Relaxed structures: CdHg3Te4

One point defect at a time was put into CdHg3Te4: Cd vacancy; Hg vacancy (site 1 of 2). The perfect cell has 32 atoms. Its lattice was held, and the atoms relaxed.

A neutral Cd vacancy in CdHg3Te4 (I-42m), 32-atom cell, relaxed in r2SCAN (VASP):
{"group": "I-4m2", "cell": {"a": 9.294, "c": 26.301}, "sites": [["Cd", "2b", 0, 0, 0.5], ["Cd", "2c", 0, 0.5, 0.25], ["Cd", "2d", 0, 0.5, 0.75], ["Hg", "4e", 0, 0, 0.2493], ["Hg", "4f", 0, 0.5, 0.0059], ["Hg", "16j", 0.2369, 0.2521, 0.1213], ["Te", "8i", 0, 0.2309, 0.0557], ["Te", "8i", 0, 0.2503, 0.8135], ["Te", "8i", 0, 0.2506, 0.3135], ["Te", "8i", 0, 0.2525, 0.5624]]}

A neutral Cd vacancy in CdHg3Te4 (I-42m), 32-atom cell, relaxed in PBEsol (Quantum ESPRESSO):
{"group": "I-4m2", "cell": {"a": 9.221, "c": 26.093}, "sites": [["Cd", "2b", 0, 0, 0.5], ["Cd", "2c", 0, 0.5, 0.25], ["Cd", "2d", 0, 0.5, 0.75], ["Hg", "4e", 0, 0, 0.2504], ["Hg", "4f", 0, 0.5, 0.0056], ["Hg", "16j", 0.2363, 0.2509, 0.121], ["Te", "8i", 0, 0.2275, 0.0542], ["Te", "8i", 0, 0.2497, 0.8134], ["Te", "8i", 0, 0.2517, 0.3141], ["Te", "8i", 0, 0.2525, 0.5624]]}

A neutral Hg vacancy (site 1 of 2) in CdHg3Te4 (I-42m), 32-atom cell, relaxed in r2SCAN (VASP):
{"group": "I-4m2", "cell": {"a": 9.294, "c": 26.301}, "sites": [["Cd", "4e", 0, 0, 0.2497], ["Cd", "4f", 0, 0.5, 0.0036], ["Hg", "2b", 0, 0, 0.5], ["Hg", "2c", 0, 0.5, 0.25], ["Hg", "2d", 0, 0.5, 0.75], ["Hg", "16j", 0.2351, 0.2518, 0.1212], ["Te", "8i", 0, 0.2312, 0.0552], ["Te", "8i", 0, 0.2499, 0.8135], ["Te", "8i", 0, 0.2507, 0.3135], ["Te", "8i", 0, 0.2517, 0.5628]]}

A neutral Hg vacancy (site 1 of 2) in CdHg3Te4 (I-42m), 32-atom cell, relaxed in PBEsol (Quantum ESPRESSO):
{"group": "I-4m2", "cell": {"a": 9.221, "c": 26.093}, "sites": [["Cd", "4e", 0, 0, 0.2507], ["Cd", "4f", 0, 0.5, 0.004], ["Hg", "2b", 0, 0, 0.5], ["Hg", "2c", 0, 0.5, 0.25], ["Hg", "2d", 0, 0.5, 0.75], ["Hg", "16j", 0.2348, 0.2506, 0.1208], ["Te", "8i", 0, 0.2273, 0.0537], ["Te", "8i", 0, 0.249, 0.8134], ["Te", "8i", 0, 0.2515, 0.3142], ["Te", "8i", 0, 0.2523, 0.5627]]}
